Relaxed structures: CrCo2Zn2

One point defect at a time was put into CrCo2Zn2: Cr vacancy; Cr-on-Zn antisite; H interstitial. The perfect cell has 25 atoms. Its lattice was held, and the atoms relaxed.

CrCo2Zn2 (I4/mmm), relaxed in r2SCAN+rVV10:
{"group": "I4/mmm", "cell": {"a": 2.577, "c": 17.192}, "sites": [["Co", "4e", 0, 0, 0.4084], ["Cr", "2a", 0, 0, 0], ["Zn", "4e", 0, 0, 0.1909]]}

A neutral Cr vacancy in CrCo2Zn2 (I4/mmm), 25-atom cell, relaxed in r2SCAN:
{"group": "I4/m", "cell": {"a": 5.78, "c": 17.278}, "sites": [["Co", "4e", 0, 0, 0.4135], ["Co", "16i", 0.0984, 0.2901, 0.0858], ["Cr", "8h", 0.1134, 0.3073, 0.5], ["Zn", "4e", 0, 0, 0.1897], ["Zn", "16i", 0.0936, 0.3014, 0.313]]}

A neutral Cr vacancy in CrCo2Zn2 (I4/mmm), 25-atom cell, relaxed in PBEsol:
{"group": "I4/m", "cell": {"a": 5.75, "c": 17.3}, "sites": [["Co", "4e", 0, 0, 0.4121], ["Co", "16i", 0.0981, 0.2889, 0.0859], ["Cr", "8h", 0.1069, 0.3052, 0.5], ["Zn", "4e", 0, 0, 0.1904], ["Zn", "16i", 0.0938, 0.302, 0.3127]]}

A neutral Cr vacancy in CrCo2Zn2 (I4/mmm), 25-atom cell, relaxed in r2SCAN+rVV10:
{"group": "I4/m", "cell": {"a": 5.762, "c": 17.192}, "sites": [["Co", "4e", 0, 0, 0.4132], ["Co", "16i", 0.0983, 0.2901, 0.0862], ["Cr", "8h", 0.1136, 0.3073, 0.5], ["Zn", "4e", 0, 0, 0.1904], ["Zn", "16i", 0.0937, 0.3013, 0.3124]]}

A neutral Cr-on-Zn antisite in CrCo2Zn2 (I4/mmm), 25-atom cell, spin-polarized, relaxed in r2SCAN (doubtful):
{"group": "I4", "cell": {"a": 5.78, "c": 17.278}, "sites": [["Co", "2a", 0, 0, 0.6119], ["Co", "2a", 0, 0, 0.787], ["Co", "8c", 0.097, 0.2969, 0.2926], ["Co", "8c", 0.0984, 0.303, 0.1075], ["Cr", "2a", 0, 0, 0.1987], ["Cr", "2a", 0, 0, 0.3932], ["Cr", "8c", 0.1121, 0.3057, 0.6992], ["Zn", "2a", 0, 0, 0.0109], ["Zn", "8c", 0.0948, 0.298, 0.8912], ["Zn", "8c", 0.1004, 0.298, 0.509]]}

A neutral Cr-on-Zn antisite in CrCo2Zn2 (I4/mmm), 25-atom cell, spin-polarized, relaxed in PBEsol:
{"group": "I4", "cell": {"a": 5.75, "c": 17.3}, "sites": [["Co", "2a", 0, 0, 0.6086], ["Co", "2a", 0, 0, 0.7906], ["Co", "8c", 0.0969, 0.2949, 0.2924], ["Co", "8c", 0.0986, 0.3017, 0.1088], ["Cr", "2a", 0, 0, 0.1983], ["Cr", "2a", 0, 0, 0.3897], ["Cr", "8c", 0.1029, 0.2992, 0.6999], ["Zn", "2a", 0, 0, 0.0113], ["Zn", "8c", 0.0987, 0.2993, 0.8912], ["Zn", "8c", 0.1002, 0.2976, 0.5081]]}

A neutral Cr-on-Zn antisite in CrCo2Zn2 (I4/mmm), 25-atom cell, spin-polarized, relaxed in r2SCAN+rVV10 (doubtful):
{"group": "I4", "cell": {"a": 5.762, "c": 17.192}, "sites": [["Co", "2a", 0, 0, 0.6116], ["Co", "2a", 0, 0, 0.7874], ["Co", "8c", 0.0971, 0.2974, 0.2928], ["Co", "8c", 0.0984, 0.3029, 0.1074], ["Cr", "2a", 0, 0, 0.1988], ["Cr", "2a", 0, 0, 0.393], ["Cr", "8c", 0.1121, 0.3055, 0.6993], ["Zn", "2a", 0, 0, 0.0106], ["Zn", "8c", 0.0952, 0.298, 0.8916], ["Zn", "8c", 0.1004, 0.2979, 0.5086]]}

A neutral H interstitial in CrCo2Zn2 (I4/mmm), 25-atom cell, relaxed in r2SCAN:
{"group": "I4", "cell": {"a": 5.78, "c": 17.278}, "sites": [["Co", "2a", 0, 0, 0.3974], ["Co", "2a", 0, 0, 0.5811], ["Co", "8c", 0.099, 0.299, 0.8967], ["Co", "8c", 0.1008, 0.3023, 0.0807], ["Cr", "2a", 0, 0, 0.9962], ["Cr", "8c", 0.0976, 0.2989, 0.4887], ["H", "2a", 0, 0, 0.895], ["Zn", "2a", 0, 0, 0.179], ["Zn", "2a", 0, 0, 0.7869], ["Zn", "8c", 0.0987, 0.2996, 0.2981], ["Zn", "8c", 0.102, 0.3021, 0.6791]]}

A neutral H interstitial in CrCo2Zn2 (I4/mmm), 25-atom cell, relaxed in PBEsol:
{"group": "I4", "cell": {"a": 5.75, "c": 17.3}, "sites": [["Co", "2a", 0, 0, 0.3976], ["Co", "2a", 0, 0, 0.5808], ["Co", "8c", 0.0992, 0.2994, 0.8968], ["Co", "8c", 0.1009, 0.3024, 0.0806], ["Cr", "2a", 0, 0, 0.9961], ["Cr", "8c", 0.0981, 0.2991, 0.4887], ["H", "2a", 0, 0, 0.895], ["Zn", "2a", 0, 0, 0.1791], ["Zn", "2a", 0, 0, 0.7871], ["Zn", "8c", 0.0989, 0.2995, 0.2979], ["Zn", "8c", 0.102, 0.3019, 0.6793]]}

A neutral H interstitial in CrCo2Zn2 (I4/mmm), 25-atom cell, relaxed in r2SCAN+rVV10:
{"group": "I4", "cell": {"a": 5.762, "c": 17.192}, "sites": [["Co", "2a", 0, 0, 0.397], ["Co", "2a", 0, 0, 0.5815], ["Co", "8c", 0.0991, 0.2991, 0.8963], ["Co", "8c", 0.1008, 0.3023, 0.0811], ["Cr", "2a", 0, 0, 0.9962], ["Cr", "8c", 0.0977, 0.2989, 0.4887], ["H", "2a", 0, 0, 0.8947], ["Zn", "2a", 0, 0, 0.1795], ["Zn", "2a", 0, 0, 0.7867], ["Zn", "8c", 0.0988, 0.2996, 0.2976], ["Zn", "8c", 0.102, 0.3021, 0.6796]]}
